Relaxed structures: ZrO2

The outermost plane of O on both faces of a (100) film of ZrO2 was replaced by S or Se. The film has 9 atoms in its cell. They relaxed, at the in-plane lattice that an earlier step gave it.

A (100) film of ZrO2, about 8 Å thick, relaxed in PBEsol:
9
Lattice="-2.5251 2.5351 0 -2.5251 -2.5351 0 0 0 20.6965" pbc="T T F"
O -2.529 -0.178 6.767
Zr -3.792 1.09 7.702
O -2.528 2.356 8.625
O -2.527 -0.18 9.397
Zr -1.263 1.086 10.348
O -2.524 2.355 11.3
O -2.523 -0.179 12.072
Zr -3.784 1.089 12.994
O -2.523 2.357 13.929

A (100) film of ZrO2, about 8 Å thick, with S for the outermost O, relaxed in PBEsol:
9
Lattice="-2.5251 2.5351 0 -2.5251 -2.5351 0 0 0 20.1612" pbc="T T F"
S -2.537 -0.193 5.898
Zr -3.786 1.088 7.525
O -2.523 2.356 8.478
O -2.523 -0.178 9.073
Zr -1.26 1.089 10.081
O -2.523 2.357 11.088
O -2.523 -0.178 11.683
Zr -3.786 1.09 12.636
S -2.532 2.366 14.263

A (100) film of ZrO2, about 8 Å thick, with Se for the outermost O, relaxed in PBEsol:
9
Lattice="-2.5251 2.5351 0 -2.5251 -2.5351 0 0 0 20.1612" pbc="T T F"
Se -3.788 -1.165 6.194
Zr -1.263 -1.165 7.586
O -2.526 -2.433 8.824
O -2.526 0.103 8.821
Zr -3.788 -1.164 10.081
O -2.526 -2.433 11.339
O -2.525 0.102 11.338
Zr -1.263 -1.165 12.575
Se -3.788 -1.165 13.969
